La4Bi3Te (I4/mmm)

The starting structure is a calculated one from the Alexandria database (agm006020257).

We optimised the atoms and lattice with plane-wave r2SCAN in our DFT code, keeping the symmetry. For comparison we relaxed it with PBEsol (our DFT code), the machine-learned potential MACE-MPA-0 and the hybrid HSE03 (our DFT code).

Computing times, on virtual CPUs of a shared AMD EPYC server
Method | k-points | One run
r2SCAN (our DFT code) | 8×8×8 | 78 s on 2 CPUs
r2SCAN (VASP) | 8×8×8 | not given
PBEsol (our DFT code) | 8×8×8 | 56 s on 2 CPUs
r2SCAN+SOC (our DFT code) | 8×8×8 | 3 min on 4 CPUs
mBEEF (VASP) | 8×8×8 | not given
HSE03 (our DFT code) | 8×8×8 | 69 s on 16 CPUs
HSE06 (our DFT code) | 8×8×8 | 63 s on 16 CPUs
MACE-MPA-0 | n/a | under 1 s on 1 CPU
One run is the wall time to compute the 8-atom cell from scratch, at fixed geometry with those k-points, plus any analysis of its bands, orbitals and charges, which differs between methods.

HSE03 tends to make a metal's bands too wide and its moments too large, so a GGA is often nearer to measurement. HSE03 is the screened hybrid HSE with about the range that was first printed for it, which is shorter than HSE06's. The density of states is a broadened average over interpolated bands, and can be 20% or more from the value at the Fermi level itself.

The crystal is tetragonal (I4/mmm). Its primitive cell in POSCAR format:
La4Bi3Te
1.0
-3.309 3.309 6.6213
3.309 -3.309 6.6213
3.309 3.309 -6.6213
Te La Bi
1 4 3
Direct
0.5 0.5 0
0.5 0 0.5
0 0.5 0.5
0.2484 0.2484 0
0.7516 0.7516 0
0 0 0
0.75 0.25 0.5
0.25 0.75 0.5

Property | Method and value
Formation energy (eV/atom) | r2SCAN gives −1.470, PBEsol gives −1.220, MACE-MPA-0 gives −1.239
Bulk modulus (GPa) | PBEsol gives 56, MACE-MPA-0 gives 49
Density of states within 0.4 eV of E_F (states/eV per atom) | r2SCAN gives 0.34, PBEsol gives 0.36, HSE03 gives 0.28
Shear modulus (GPa) | PBEsol gives 29, MACE-MPA-0 gives 28

At 0 K, PBEsol finds no imaginary vibration at the zone centre.